Computed properties of Y2Ga (I4/mcm)

The starting structure is a calculated one from the Alexandria database (agm002151843).

How was it computed?
Our DFT code relaxed the cell in r2SCAN, with our DFT code's soft PAW datasets, plane waves to 500 eV, Gaussian smearing of 0.1 eV. A copy was also relaxed with PBEsol (our DFT code).

Computing times, on virtual CPUs of a shared AMD EPYC server
Method | k-points | One run
r2SCAN (our DFT code) | 7×7×7 | 36 s on 1 CPU
PBEsol (our DFT code) | 7×7×7 | 24 s on 1 CPU
TM (VASP) | 7×7×7 | not given
r2SCAN+rVV10+SOC (our DFT code) | 7×7×7 | 48 s on 2 CPUs
HSE06 (our DFT code) | 6×6×6 | 77 s on 4 CPUs
One run is the wall time to compute the 6-atom cell from scratch, at fixed geometry with those k-points, plus any analysis of its bands, orbitals and charges, which differs between methods.

The plasma energy is the unscreened one, from the bands' slopes on the Fermi surface, which was sampled on a fine grid of its own, and not on the k-mesh. It is not the plasmon's energy, which is shifted by transitions between bands. Among metals that have been measured, Drude fits to optical data mostly come within 10% of such values for simple and noble metals. They are up to about 40% lower for transition metals and their compounds, and lower still for strongly correlated ones. The mean over directions is a root mean square, and can be far from the value in any one direction: here the values in the basal plane and along c differ by a factor of up to 1.6. The product ρλ of resistivity and mean free path follows from the Fermi surface alone, which was sampled on a fine grid of its own, and not on the k-mesh. It assumes one mean free path λ for all electrons, and gives neither ρ nor λ by itself. The smaller it is, the less resistivity a thin film's or wire's surfaces add. As a guide to real films it is rough: among metals that have been measured, fits to resistivity against thickness match it for some, and are larger for most, at times tenfold. The mean over directions is a harmonic one, and can be far from the value in any one direction: here the values in the basal plane and along c differ by a factor of up to 1.6.

What does the calculation predict?
Method | Formation energy (eV/atom) | Volume per atom (Å³) | Drude plasma energy (mean over directions), in eV | Resistivity times mean free path, ρλ (mean over directions), in 10⁻¹⁶ Ω m²
r2SCAN | −0.475 | 27.20 | 3.04 | 17.2
PBEsol | −0.420 | 26.08 | 2.85 | 14.6

It has no band gap in r2SCAN, and the states at the Fermi level are mainly Y d. It has none in HSE06 either.

What is known of its stability?
At 0 K, PBEsol finds it unstable, with imaginary vibration at the zone centre (down to 61i cm⁻¹).

Where are the atoms?
The crystal is tetragonal (I4/mcm). Its primitive cell in extended XYZ format, in Å:
6
Lattice="-3.5701 3.5701 3.2008 3.5701 -3.5701 3.2008 3.5701 3.5701 -3.2008" pbc="T T T"
Ga 0 0 1.6
Ga 0 0 4.801
Y 1.242 4.812 0
Y 2.328 -1.242 3.201
Y 2.328 1.242 0
Y 1.242 2.328 3.201